Relaxed structures: MgZr3O

One point defect at a time was put into MgZr3O: Mg vacancy; Zr-on-Mg antisite. The perfect cell has 35 atoms. Its lattice was held, and the atoms relaxed.

MgZr3O (Pm-3m), relaxed in PBEsol (VASP):
{"group": "Pm-3m", "cell": {"a": 4.465}, "sites": [["Mg", "1a", 0, 0, 0], ["O", "1b", 0.5, 0.5, 0.5], ["Zr", "3c", 0, 0.5, 0.5]]}

MgZr3O (Pm-3m), relaxed in BEEF-vdW (VASP):
{"group": "Pm-3m", "cell": {"a": 4.528}, "sites": [["Mg", "1a", 0, 0, 0], ["O", "1b", 0.5, 0.5, 0.5], ["Zr", "3c", 0, 0.5, 0.5]]}

A neutral Mg vacancy in MgZr3O (Pm-3m), 35-atom cell, relaxed in r2SCAN (VASP):
{"group": "R-3", "cell": {"a": 16.857, "c": 7.803}, "sites": [["Mg", "18f", 0.048, 0.2383, 0.6658], ["O", "3b", 0, 0, 0.5], ["O", "18f", 0.0474, 0.2367, 0.1651], ["Zr", "9e", 0, 0.5, 0], ["Zr", "18f", 0.0236, 0.6195, 0.3343], ["Zr", "18f", 0.0237, 0.1195, 0.3351], ["Zr", "18f", 0.0707, 0.8565, 0.0014]]}

A neutral Mg vacancy in MgZr3O (Pm-3m), 35-atom cell, relaxed in PBEsol (VASP):
{"group": "R-3", "cell": {"a": 16.707, "c": 7.734}, "sites": [["Mg", "18f", 0.0478, 0.2386, 0.6647], ["O", "3b", 0, 0, 0.5], ["O", "18f", 0.0475, 0.2372, 0.1657], ["Zr", "9e", 0, 0.5, 0], ["Zr", "18f", 0.0231, 0.6185, 0.3363], ["Zr", "18f", 0.0231, 0.1189, 0.3341], ["Zr", "18f", 0.0703, 0.8574, 0.0019]]}

A neutral Mg vacancy in MgZr3O (Pm-3m), 35-atom cell, relaxed in BEEF-vdW (VASP):
{"group": "R-3", "cell": {"a": 16.941, "c": 7.842}, "sites": [["Mg", "18f", 0.0479, 0.2386, 0.6653], ["O", "3b", 0, 0, 0.5], ["O", "18f", 0.0474, 0.2369, 0.1656], ["Zr", "9e", 0, 0.5, 0], ["Zr", "18f", 0.0233, 0.6189, 0.3353], ["Zr", "18f", 0.0234, 0.1191, 0.3345], ["Zr", "18f", 0.0706, 0.857, 0.0016]]}

A neutral Zr-on-Mg antisite in MgZr3O (Pm-3m), 35-atom cell, relaxed in r2SCAN (VASP):
{"group": "R-3", "cell": {"a": 16.857, "c": 7.803}, "sites": [["Mg", "18f", 0.048, 0.2385, 0.6672], ["O", "3b", 0, 0, 0.5], ["O", "18f", 0.0471, 0.239, 0.1683], ["Zr", "3a", 0, 0, 0], ["Zr", "9e", 0, 0.5, 0], ["Zr", "18f", 0.0237, 0.62, 0.3302], ["Zr", "18f", 0.0238, 0.1182, 0.3297], ["Zr", "18f", 0.0714, 0.858, 0.0004]]}

A neutral Zr-on-Mg antisite in MgZr3O (Pm-3m), 35-atom cell, relaxed in PBEsol (VASP):
{"group": "R-3", "cell": {"a": 16.707, "c": 7.734}, "sites": [["Mg", "18f", 0.0477, 0.2385, 0.6661], ["O", "3b", 0, 0, 0.5], ["O", "18f", 0.0474, 0.2387, 0.1677], ["Zr", "3a", 0, 0, 0], ["Zr", "9e", 0, 0.5, 0], ["Zr", "18f", 0.0235, 0.1183, 0.3307], ["Zr", "18f", 0.0235, 0.6194, 0.3323], ["Zr", "18f", 0.0713, 0.8575, 0.0002]]}

A neutral Zr-on-Mg antisite in MgZr3O (Pm-3m), 35-atom cell, relaxed in BEEF-vdW (VASP):
{"group": "R-3", "cell": {"a": 16.941, "c": 7.842}, "sites": [["Mg", "18f", 0.0479, 0.2385, 0.6666], ["O", "3b", 0, 0, 0.5], ["O", "18f", 0.0473, 0.2389, 0.168], ["Zr", "3a", 0, 0, 0], ["Zr", "9e", 0, 0.5, 0], ["Zr", "18f", 0.0236, 0.1182, 0.3302], ["Zr", "18f", 0.0237, 0.6196, 0.3314], ["Zr", "18f", 0.0713, 0.8578, 0.0002]]}
